Sb4O5S5 (P-1)

This crystal was derived from Nb4O5S5 (P-1; itself made from Ta2O5 by substitution) by replacing Nb by Sb.

Method
Structure relaxed by PBEsol in the program VASP. Relaxed separately: the machine-learned potential SevenNet-0.

Computing times, on virtual CPUs of a shared server
Method | k-points | One run
PBEsol (VASP) | 8×6×4 | 4 min on 12 CPUs
SevenNet-0 | n/a | under 1 s on 1 CPU
One run is the wall time to compute the 14-atom cell from scratch, at fixed geometry with those k-points, plus any analysis of its bands, orbitals and charges, which differs between methods.

The cell's proportions changed by 49% as it relaxed. A machine-learned potential finds that this structure, once disturbed, distorts and gains at least 206 meV per atom. The relaxed crystal lies within 0.1 Å of the higher symmetry C2/m. In a test of crystals so near a higher symmetry, about one in twenty had stopped over 1 meV per atom short of its minimum. The density of states is a broadened average over interpolated bands, and can be 20% or more from the value at the Fermi level itself. The formation energy's elemental references include the S8 molecule.

Structure
The crystal is triclinic (P-1). Its primitive cell in extended XYZ format, in Å:
14
Lattice="5.095 0.8431 -0.1597 3.3881 5.7568 -0.6678 2.6722 -0.2968 11.5917" pbc="T T T"
O 0 0 0
O 2.153 0.88 1.657
O 4.242 3.3 -0.414
O 1.694 2.878 -0.334
O 9.003 5.423 9.108
S 4.898 3.237 2.691
S 3.03 2.73 5.462
S 3.884 0.273 5.716
S 1.336 -0.148 5.796
S 6.257 3.066 8.073
Sb 5.697 2.525 0.516
Sb 1.86 1.261 3.61
Sb 9.295 5.042 7.154
Sb 5.458 3.778 10.249

Properties
Method | Formation energy (eV/atom) | Volume per atom (Å³) | Density of states within 0.4 eV of E_F (states/eV per atom)
PBEsol | −0.431 | 21.93 | 0.22
SevenNet-0 | −0.387 | 23.02 | n/a

It has no band gap in PBEsol, and the states at the Fermi level are mainly S p. Local-orbital PBE in the program SIESTA disagrees on the formation energy, giving −0.245 eV/atom.

Stability
At 0 K, SevenNet-0 finds it unstable, with imaginary vibration at the zone centre (down to 423i cm⁻¹).